Monoclinic BiVP2Br2 from first principles

The starting structure is that of CrTe2 (P-3m1), with Te replaced by equal parts of P and Br and Cr replaced by equal parts of Bi and V in one ordered arrangement.

The geometry is from PBE+D3(BJ) (420 eV cutoff) under symmetry constraints. Single-point runs followed with the hybrid HSEsol.

Computing times, on virtual CPUs of a shared Intel Xeon (Granite Rapids) server
Method | k-points | One run
PBE+D3(BJ) | 7×11×6 | 83 s on 8 CPUs
r2SCAN | 7×11×6 | 8.9 min on 2 CPUs
HSEsol | 4×6×3 | 6.6 min on 4 CPUs
One run is the wall time to compute the 6-atom cell from scratch, at fixed geometry with those k-points, plus any analysis of its bands, orbitals and charges, which differs between methods.

The density of states is a broadened average over interpolated bands, and can be 20% or more from the value at the Fermi level itself. The orbitals' densities at the program's own Fermi level add up to more than the PBE+D3(BJ) density of states. Two such values in three are over 10% too low, and some by half. The formation energy's elemental references include the Br2 molecule and orthorhombic P. The spins were started parallel, and another order may lie lower. The k-mesh alone can make changes of about 3% in the density of states, so its trend here is hardly resolved.

The crystal is monoclinic (Pm). Its primitive cell in extended XYZ format, in Å:
6
Lattice="5.7533 0 -0.225 0 3.6636 0 -0.2416 0 6.7667" pbc="T T T"
P 4.328 0 1.724
P 3.925 1.832 5.873
V 2.742 0 6.629
Br 1.25 1.832 0.893
Br 1.014 0 4.658
Bi 3.154 1.832 3.232

Property | PBE+D3(BJ) | HSEsol
Formation energy (eV/atom) | −0.259 | n/a
Spin moment per atom (μB) | 0.03 | 0.13
Volume per atom (Å³) | 23.74 | n/a
Density of states at E_F (states/eV per atom) | 0.33 | n/a

It has no band gap in PBE+D3(BJ), and the states at the Fermi level are mainly V d.